Relaxed structures: Y4AuAl3

Films of Y4AuAl3 with (110) faces were cut to different thicknesses. Each has the bulk's composition, and bare surfaces. The in-plane lattice was held at the bulk's, and all atoms relaxed.

The (110) surface of Y4AuAl3 (P4/mmm), 5.0 Å film, relaxed in r2SCAN:
16
Lattice="14.4109 0 0 0 5.1 0 0 0 15.5225" pbc="T T F"
Y 5.507 2.55 6.096
Y 8.904 2.55 6.096
Y 1.805 2.55 6.47
Y 12.606 2.55 6.47
Au 0 0 6.806
Al 3.874 0 6.807
Al 7.205 0 6.78
Al 10.537 0 6.807
Au 0 2.55 8.716
Al 3.874 2.55 8.716
Al 7.205 2.55 8.742
Al 10.537 2.55 8.716
Y 1.805 0 9.053
Y 12.606 0 9.053
Y 5.507 0 9.426
Y 8.904 0 9.426

The (110) surface of Y4AuAl3 (P4/mmm), 5.0 Å film, relaxed in PBEsol:
16
Lattice="14.255 0 0 0 5.0452 0 0 0 15.5225" pbc="T T F"
Y 5.456 2.523 6.098
Y 8.799 2.523 6.098
Y 1.789 2.523 6.472
Y 12.466 2.523 6.472
Au 0 0 6.827
Al 3.847 0 6.826
Al 7.127 0 6.803
Al 10.408 0 6.826
Au 0 2.523 8.695
Al 3.847 2.523 8.696
Al 7.127 2.523 8.719
Al 10.408 2.523 8.696
Y 1.789 0 9.05
Y 12.466 0 9.05
Y 5.456 0 9.425
Y 8.799 0 9.425

The (110) surface of Y4AuAl3 (P4/mmm), 7.6 Å film, relaxed in r2SCAN:
24
Lattice="14.4109 0 0 0 5.1 0 0 0 18.0449" pbc="T T F"
Al 7.205 0 6.368
Y 5.43 2.55 6.367
Y 8.981 2.55 6.367
Al 3.674 0 6.452
Al 10.737 0 6.452
Y 1.787 2.55 6.511
Y 12.624 2.55 6.511
Au 0 0 6.709
Y 1.767 0 9.022
Y 5.446 0 9.022
Y 8.965 0 9.022
Y 12.644 0 9.022
Au 0 2.55 9.022
Al 3.658 2.55 9.022
Al 7.205 2.55 9.022
Al 10.752 2.55 9.022
Au 0 0 11.336
Y 1.787 2.55 11.534
Y 12.624 2.55 11.534
Al 3.674 0 11.593
Al 10.737 0 11.593
Al 7.205 0 11.677
Y 5.43 2.55 11.678
Y 8.981 2.55 11.678

The (110) surface of Y4AuAl3 (P4/mmm), 7.6 Å film, relaxed in PBEsol:
24
Lattice="14.255 0 0 0 5.0452 0 0 0 18.0449" pbc="T T F"
Al 7.127 0 6.427
Y 5.368 2.523 6.407
Y 8.887 2.523 6.407
Al 3.636 0 6.484
Al 10.619 0 6.484
Y 1.761 2.523 6.523
Y 12.493 2.523 6.523
Au 0 0 6.734
Y 1.757 0 9.022
Y 5.386 0 9.022
Y 8.869 0 9.022
Y 12.498 0 9.022
Au 0 2.523 9.022
Al 3.61 2.523 9.022
Al 7.127 2.523 9.022
Al 10.644 2.523 9.022
Au 0 0 11.311
Y 1.761 2.523 11.522
Y 12.493 2.523 11.522
Al 3.636 0 11.561
Al 7.127 0 11.618
Al 10.619 0 11.561
Y 5.368 2.523 11.638
Y 8.887 2.523 11.638

The (110) surface of Y4AuAl3 (P4/mmm), 10.1 Å film, relaxed in r2SCAN:
32
Lattice="14.4109 0 0 0 5.1 0 0 0 20.5674" pbc="T T F"
Y 5.428 2.55 6.214
Y 8.983 2.55 6.214
Al 7.205 0 6.52
Y 1.776 2.55 6.493
Y 12.634 2.55 6.493
Al 3.715 0 6.551
Al 10.696 0 6.551
Au 0 0 6.778
Al 3.68 2.55 8.849
Al 7.205 2.55 8.772
Al 10.731 2.55 8.849
Au 0 2.55 8.908
Y 1.79 0 9.089
Y 5.443 0 9.121
Y 8.967 0 9.121
Y 12.621 0 9.089
Y 5.443 2.55 11.447
Y 8.967 2.55 11.447
Y 1.79 2.55 11.479
Y 12.621 2.55 11.479
Au 0 0 11.66
Al 3.68 0 11.718
Al 10.731 0 11.718
Al 7.205 0 11.795
Au 0 2.55 13.789
Al 3.715 2.55 14.016
Al 7.205 2.55 14.047
Al 10.696 2.55 14.016
Y 1.776 0 14.075
Y 12.634 0 14.075
Y 5.428 0 14.354
Y 8.983 0 14.354

The (110) surface of Y4AuAl3 (P4/mmm), 10.1 Å film, relaxed in PBEsol:
32
Lattice="14.255 0 0 0 5.0452 0 0 0 20.5674" pbc="T T F"
Y 5.371 2.523 6.271
Y 8.884 2.523 6.271
Y 1.754 2.523 6.513
Y 12.501 2.523 6.513
Al 3.676 0 6.599
Al 7.127 0 6.575
Al 10.579 0 6.599
Au 0 0 6.815
Al 7.127 2.523 8.791
Au 0 2.523 8.902
Al 3.629 2.523 8.856
Al 10.626 2.523 8.856
Y 1.771 0 9.107
Y 5.381 0 9.142
Y 8.874 0 9.142
Y 12.483 0 9.107
Y 5.381 2.523 11.425
Y 8.874 2.523 11.425
Y 1.771 2.523 11.461
Y 12.483 2.523 11.461
Au 0 0 11.665
Al 3.629 0 11.711
Al 10.626 0 11.711
Al 7.127 0 11.777
Au 0 2.523 13.753
Al 3.676 2.523 13.968
Al 7.127 2.523 13.992
Al 10.579 2.523 13.968
Y 1.754 0 14.054
Y 12.501 0 14.054
Y 5.371 0 14.297
Y 8.884 0 14.297

The (110) surface of Y4AuAl3 (P4/mmm), 12.6 Å film, relaxed in r2SCAN:
40
Lattice="14.4109 0 0 0 5.1 0 0 0 23.0899" pbc="T T F"
Y 5.435 2.55 6.257
Y 8.976 2.55 6.257
Al 7.205 0 6.436
Al 3.693 0 6.479
Al 10.718 0 6.479
Y 1.771 2.55 6.485
Y 12.64 2.55 6.485
Au 0 0 6.71
Al 3.65 2.55 8.904
Al 7.205 2.55 8.87
Al 10.761 2.55 8.904
Y 1.755 0 9.043
Y 5.42 0 9.033
Y 8.991 0 9.033
Y 12.655 0 9.043
Au 0 2.55 8.954
Au 0 0 11.545
Al 3.636 0 11.545
Al 7.205 0 11.545
Al 10.775 0 11.545
Y 1.789 2.55 11.545
Y 5.414 2.55 11.545
Y 8.997 2.55 11.545
Y 12.622 2.55 11.545
Y 1.755 0 14.047
Y 12.655 0 14.047
Y 5.42 0 14.057
Y 8.991 0 14.057
Au 0 2.55 14.136
Al 3.65 2.55 14.186
Al 7.205 2.55 14.219
Al 10.761 2.55 14.186
Au 0 0 16.38
Al 3.693 0 16.611
Al 10.718 0 16.611
Y 1.771 2.55 16.605
Y 12.64 2.55 16.605
Al 7.205 0 16.654
Y 5.435 2.55 16.833
Y 8.976 2.55 16.833

The (110) surface of Y4AuAl3 (P4/mmm), 12.6 Å film, relaxed in PBEsol:
40
Lattice="14.255 0 0 0 5.0452 0 0 0 23.0899" pbc="T T F"
Y 5.376 2.523 6.326
Y 8.879 2.523 6.326
Al 3.655 0 6.541
Al 7.127 0 6.518
Al 10.6 0 6.541
Y 1.75 2.523 6.52
Y 12.505 2.523 6.52
Au 0 0 6.755
Al 3.606 2.523 8.927
Al 7.127 2.523 8.903
Al 10.649 2.523 8.927
Au 0 2.523 8.956
Y 1.739 0 9.069
Y 5.36 0 9.072
Y 8.895 0 9.072
Y 12.516 0 9.069
Au 0 0 11.545
Al 3.588 0 11.545
Al 7.127 0 11.545
Al 10.667 0 11.545
Y 1.775 2.523 11.545
Y 5.355 2.523 11.545
Y 8.9 2.523 11.545
Y 12.48 2.523 11.545
Y 1.739 0 14.021
Y 5.36 0 14.018
Y 8.895 0 14.018
Y 12.516 0 14.021
Au 0 2.523 14.134
Al 3.606 2.523 14.163
Al 7.127 2.523 14.187
Al 10.649 2.523 14.163
Au 0 0 16.335
Al 3.655 0 16.549
Al 10.6 0 16.549
Al 7.127 0 16.572
Y 1.75 2.523 16.569
Y 12.505 2.523 16.569
Y 5.376 2.523 16.764
Y 8.879 2.523 16.764
